Relaxed structures: CrSi2

In CrSi2, one Si atom in 18 was replaced by Sn, Pb or Bi. All runs used one cell of 27 atoms, in which the atoms and the lattice relaxed.

CrSi2 (P6222), relaxed in r2SCAN+rVV10:
{"group": "P6_222", "cell": {"a": 4.359, "c": 6.306}, "sites": [["Cr", "3d", 0, 0.5, "1/6"], ["Si", "6j", 0.1662, 0.3324, 0.5]]}

Sn substituting for Si in CrSi2 (P6222), 1 in 18, relaxed in r2SCAN:
27
Lattice="6.6291 3.8223 0.0139 6.6291 -3.8223 0.0139 -4.4328 0 -6.3888" pbc="T T T"
Si 4.473 -1.226 -6.36
Cr 6.561 -0.032 -6.36
Si -0.019 1.278 -6.377
Si 1.089 -0.655 -4.279
Cr 3.335 -1.885 -4.19
Si 5.492 -0.627 -4.231
Si -1.108 0.632 -4.246
Si 3.309 0.647 -4.246
Cr 1.1 1.914 -4.246
Cr 5.516 1.919 -4.238
Si 3.301 3.188 -4.249
Si 7.671 0.601 -4.138
Cr 5.491 -1.885 -2.171
Si 1.155 0.601 -2.223
Si 7.736 -0.655 -2.082
Si 3.334 -0.627 -2.13
Si 5.517 0.647 -2.115
Si 9.933 0.632 -2.115
Cr 3.31 1.919 -2.123
Cr 7.725 1.914 -2.114
Si 5.524 3.188 -2.112
Sn 6.629 -2.564 0.014
Si 4.352 -1.226 -0.001
Cr 2.264 -0.032 -0.001
Cr 6.629 0.065 0.014
Si 8.845 1.278 0.016
Si 6.629 2.456 0.014

Sn substituting for Si in CrSi2 (P6222), 1 in 18, relaxed in PBEsol:
27
Lattice="6.628 3.8218 0.0134 6.628 -3.8218 0.0134 -4.4316 0 -6.3872" pbc="T T T"
Si 4.472 -1.23 -6.359
Cr 6.561 -0.031 -6.36
Si -0.018 1.279 -6.375
Si 1.092 -0.655 -4.278
Cr 3.335 -1.884 -4.19
Si 5.494 -0.629 -4.231
Si -1.109 0.633 -4.246
Si 3.307 0.648 -4.245
Cr 1.1 1.914 -4.245
Cr 5.515 1.918 -4.238
Si 3.303 3.186 -4.248
Si 7.669 0.603 -4.141
Cr 5.489 -1.884 -2.171
Si 1.156 0.603 -2.219
Si 7.733 -0.655 -2.082
Si 3.331 -0.629 -2.13
Si 5.517 0.648 -2.115
Si 9.934 0.633 -2.115
Cr 3.309 1.918 -2.122
Cr 7.724 1.914 -2.115
Si 5.522 3.186 -2.112
Sn 6.628 -2.561 0.013
Si 4.353 -1.23 -0.001
Cr 2.264 -0.031 0
Cr 6.628 0.065 0.013
Si 8.842 1.279 0.015
Si 6.628 2.457 0.013

Sn substituting for Si in CrSi2 (P6222), 1 in 18, relaxed in r2SCAN+rVV10:
27
Lattice="6.6181 3.816 0.0138 6.6181 -3.816 0.0138 -4.4253 0 -6.3799" pbc="T T T"
Si 4.465 -1.225 -6.351
Cr 6.551 -0.031 -6.351
Si -0.019 1.276 -6.369
Si 1.088 -0.654 -4.273
Cr 3.329 -1.882 -4.185
Si 5.483 -0.627 -4.225
Si -1.106 0.631 -4.241
Si 3.303 0.646 -4.24
Cr 1.098 1.911 -4.241
Cr 5.507 1.916 -4.232
Si 3.296 3.183 -4.243
Si 7.658 0.601 -4.133
Cr 5.482 -1.882 -2.168
Si 1.152 0.601 -2.219
Si 7.723 -0.654 -2.079
Si 3.328 -0.627 -2.127
Si 5.508 0.646 -2.112
Si 9.917 0.631 -2.112
Cr 3.304 1.916 -2.12
Cr 7.712 1.911 -2.111
Si 5.515 3.183 -2.109
Sn 6.618 -2.559 0.014
Si 4.345 -1.225 -0.001
Cr 2.26 -0.031 -0.001
Cr 6.618 0.064 0.014
Si 8.83 1.276 0.016
Si 6.618 2.453 0.014

Sn substituting for Si in CrSi2 (P6222), 1 in 18, relaxed in HSE06:
27
Lattice="6.6054 3.8076 0.0139 6.6054 -3.8076 0.0139 -4.417 0 -6.3547" pbc="T T T"
Si 4.457 -1.22 -6.33
Cr 6.538 -0.032 -6.326
Si -0.02 1.273 -6.343
Si 1.085 -0.652 -4.255
Cr 3.321 -1.878 -4.167
Si 5.47 -0.626 -4.208
Si -1.104 0.63 -4.222
Si 3.298 0.644 -4.223
Cr 1.098 1.906 -4.223
Cr 5.497 1.91 -4.214
Si 3.288 3.176 -4.226
Si 7.646 0.599 -4.118
Cr 5.473 -1.878 -2.159
Si 1.148 0.599 -2.209
Si 7.709 -0.652 -2.072
Si 3.324 -0.626 -2.118
Si 5.496 0.644 -2.104
Si 9.897 0.63 -2.104
Cr 3.297 1.91 -2.113
Cr 7.696 1.906 -2.103
Si 5.506 3.176 -2.101
Sn 6.605 -2.554 0.014
Si 4.337 -1.22 0.003
Cr 2.256 -0.032 0
Cr 6.605 0.066 0.014
Si 8.814 1.273 0.016
Si 6.605 2.448 0.014

Pb substituting for Si in CrSi2 (P6222), 1 in 18, relaxed in r2SCAN:
27
Lattice="6.6594 3.839 0.019 6.6594 -3.839 0.019 -4.4578 0 -6.4112" pbc="T T T"
Si 4.508 -1.216 -6.377
Cr 6.568 -0.043 -6.375
Si -0.026 1.287 -6.396
Si 1.086 -0.658 -4.296
Si -1.119 0.636 -4.258
Si 3.319 0.649 -4.258
Cr 1.103 1.926 -4.259
Si 3.316 3.196 -4.254
Cr 3.355 -1.886 -4.184
Si 5.506 -0.629 -4.238
Cr 5.54 1.926 -4.244
Si 7.683 0.596 -4.116
Si 1.178 0.596 -2.257
Cr 5.506 -1.886 -2.189
Si 7.775 -0.658 -2.077
Si 3.354 -0.629 -2.135
Si 5.542 0.649 -2.115
Si 9.98 0.636 -2.115
Cr 3.321 1.926 -2.129
Cr 7.758 1.926 -2.115
Si 5.545 3.196 -2.119
Pb 6.659 -2.58 0.019
Si 4.353 -1.216 0.004
Cr 2.293 -0.043 0.002
Cr 6.659 0.086 0.019
Si 8.887 1.287 0.023
Si 6.659 2.441 0.019

Pb substituting for Si in CrSi2 (P6222), 1 in 18, relaxed in PBEsol:
27
Lattice="6.658 3.838 0.0182 6.658 -3.838 0.0182 -4.4561 0 -6.407" pbc="T T T"
Si 4.506 -1.221 -6.374
Cr 6.568 -0.042 -6.374
Si -0.024 1.288 -6.392
Si 1.09 -0.659 -4.294
Si -1.12 0.637 -4.256
Si 3.318 0.649 -4.256
Cr 1.102 1.927 -4.256
Si 3.317 3.195 -4.253
Cr 3.356 -1.885 -4.182
Si 5.509 -0.629 -4.236
Cr 5.54 1.925 -4.243
Si 7.681 0.598 -4.118
Si 1.179 0.598 -2.252
Cr 5.504 -1.885 -2.188
Si 7.77 -0.659 -2.076
Si 3.35 -0.629 -2.134
Si 5.542 0.649 -2.114
Si 9.979 0.637 -2.115
Cr 3.32 1.925 -2.128
Cr 7.757 1.927 -2.115
Si 5.543 3.195 -2.118
Pb 6.658 -2.577 0.018
Si 4.354 -1.221 0.003
Cr 2.292 -0.042 0.004
Cr 6.658 0.086 0.018
Si 8.884 1.288 0.021
Si 6.658 2.443 0.018

Pb substituting for Si in CrSi2 (P6222), 1 in 18, relaxed in r2SCAN+rVV10:
27
Lattice="6.6473 3.8322 0.0188 6.6473 -3.8322 0.0188 -4.4496 0 -6.4022" pbc="T T T"
Si 4.499 -1.215 -6.368
Cr 6.558 -0.042 -6.366
Si -0.026 1.285 -6.387
Si 1.085 -0.657 -4.29
Si -1.117 0.635 -4.253
Si 3.313 0.648 -4.253
Cr 1.1 1.923 -4.253
Cr 3.348 -1.884 -4.179
Si 5.497 -0.628 -4.232
Cr 5.53 1.922 -4.238
Si 3.31 3.191 -4.248
Si 7.671 0.595 -4.112
Si 1.175 0.595 -2.253
Cr 5.497 -1.884 -2.186
Si 7.76 -0.657 -2.074
Si 3.348 -0.628 -2.132
Si 5.532 0.648 -2.112
Si 9.962 0.635 -2.112
Cr 3.315 1.922 -2.126
Cr 7.745 1.923 -2.112
Si 5.535 3.191 -2.116
Pb 6.647 -2.574 0.019
Si 4.346 -1.215 0.003
Cr 2.287 -0.042 0.002
Cr 6.647 0.085 0.019
Si 8.871 1.285 0.023
Si 6.647 2.438 0.019

Pb substituting for Si in CrSi2 (P6222), 1 in 18, relaxed in HSE06:
27
Lattice="6.6344 3.8229 0.019 6.6344 -3.8229 0.019 -4.4412 0 -6.3756" pbc="T T T"
Si -0.027 1.282 -6.36
Si 4.489 -1.212 -6.346
Cr 6.544 -0.042 -6.341
Si 1.082 -0.655 -4.271
Cr 3.34 -1.879 -4.161
Si 5.484 -0.627 -4.215
Si -1.114 0.633 -4.233
Si 3.308 0.645 -4.235
Cr 1.101 1.918 -4.234
Cr 5.521 1.917 -4.218
Si 3.301 3.184 -4.23
Si 7.659 0.595 -4.097
Cr 5.487 -1.879 -2.176
Si 1.169 0.595 -2.241
Si 7.746 -0.655 -2.067
Si 3.344 -0.627 -2.122
Si 5.52 0.645 -2.103
Si 9.942 0.633 -2.105
Cr 3.307 1.917 -2.119
Cr 7.727 1.918 -2.103
Si 5.526 3.184 -2.108
Pb 6.634 -2.569 0.019
Si 4.338 -1.212 0.008
Cr 2.284 -0.042 0.003
Cr 6.634 0.086 0.019
Si 8.855 1.282 0.023
Si 6.634 2.433 0.019

Bi substituting for Si in CrSi2 (P6222), 1 in 18, spin-polarized, relaxed in r2SCAN:
27
Lattice="6.67 3.8477 -0.0026 6.67 -3.8477 -0.0026 -4.4441 0 -6.4097" pbc="T T T"
Si 4.552 -1.216 -6.397
Cr 6.593 -0.04 -6.392
Si -0.006 1.285 -6.403
Si 1.097 -0.659 -4.312
Si 5.533 -0.627 -4.258
Si -1.112 0.647 -4.269
Si 3.341 0.653 -4.281
Cr 1.134 1.938 -4.275
Cr 5.56 1.934 -4.273
Si 3.342 3.199 -4.264
Cr 3.374 -1.874 -4.203
Si 7.698 0.595 -4.125
Si 1.198 0.595 -2.29
Cr 5.522 -1.874 -2.212
Si 3.363 -0.627 -2.157
Si 5.554 3.199 -2.151
Si 7.799 -0.659 -2.103
Si 10.008 0.647 -2.146
Si 5.555 0.653 -2.134
Cr 3.336 1.934 -2.142
Cr 7.762 1.938 -2.14
Bi 6.67 -2.605 -0.003
Si 4.344 -1.216 -0.018
Cr 2.302 -0.04 -0.022
Cr 6.67 0.062 -0.003
Si 8.902 1.285 -0.012
Si 6.67 2.414 -0.003

Bi substituting for Si in CrSi2 (P6222), 1 in 18, spin-polarized, relaxed in PBEsol:
27
Lattice="6.6667 3.8446 -0.0002 6.6667 -3.8446 -0.0002 -4.4443 0 -6.4089" pbc="T T T"
Si 4.546 -1.218 -6.395
Cr 6.589 -0.036 -6.396
Si -0.008 1.287 -6.401
Si 1.098 -0.662 -4.311
Si 5.533 -0.629 -4.255
Si -1.112 0.647 -4.266
Si 3.338 0.652 -4.279
Cr 1.128 1.939 -4.271
Cr 5.557 1.931 -4.269
Si 3.338 3.197 -4.263
Cr 3.374 -1.876 -4.202
Si 7.693 0.597 -4.124
Si 1.196 0.597 -2.285
Cr 5.515 -1.876 -2.207
Si 3.356 -0.629 -2.155
Si 7.791 -0.662 -2.099
Si 10.001 0.647 -2.144
Si 5.551 0.652 -2.131
Cr 3.332 1.931 -2.14
Cr 7.762 1.939 -2.138
Si 5.551 3.197 -2.146
Bi 6.667 -2.599 0
Si 4.343 -1.218 -0.015
Cr 2.3 -0.036 -0.014
Cr 6.667 0.061 0
Si 8.897 1.287 -0.008
Si 6.667 2.415 0

Bi substituting for Si in CrSi2 (P6222), 1 in 18, spin-polarized, relaxed in r2SCAN+rVV10:
27
Lattice="6.6574 3.8408 -0.0031 6.6574 -3.8408 -0.0031 -4.4353 0 -6.4004" pbc="T T T"
Si 4.543 -1.215 -6.388
Cr 6.583 -0.039 -6.384
Si -0.006 1.283 -6.394
Si 1.095 -0.658 -4.306
Si 5.524 -0.627 -4.253
Si -1.11 0.646 -4.263
Si 3.335 0.652 -4.275
Cr 1.132 1.935 -4.269
Cr 5.55 1.931 -4.268
Si 3.336 3.194 -4.259
Cr 3.368 -1.871 -4.198
Si 7.686 0.595 -4.121
Si 1.194 0.595 -2.286
Cr 5.512 -1.871 -2.209
Si 3.356 -0.627 -2.154
Si 7.784 -0.658 -2.101
Si 9.989 0.646 -2.144
Si 5.545 0.652 -2.132
Cr 3.329 1.931 -2.139
Cr 7.747 1.935 -2.137
Si 5.544 3.194 -2.148
Bi 6.657 -2.599 -0.003
Si 4.337 -1.215 -0.019
Cr 2.297 -0.039 -0.023
Cr 6.657 0.06 -0.003
Si 8.885 1.283 -0.012
Si 6.657 2.411 -0.003
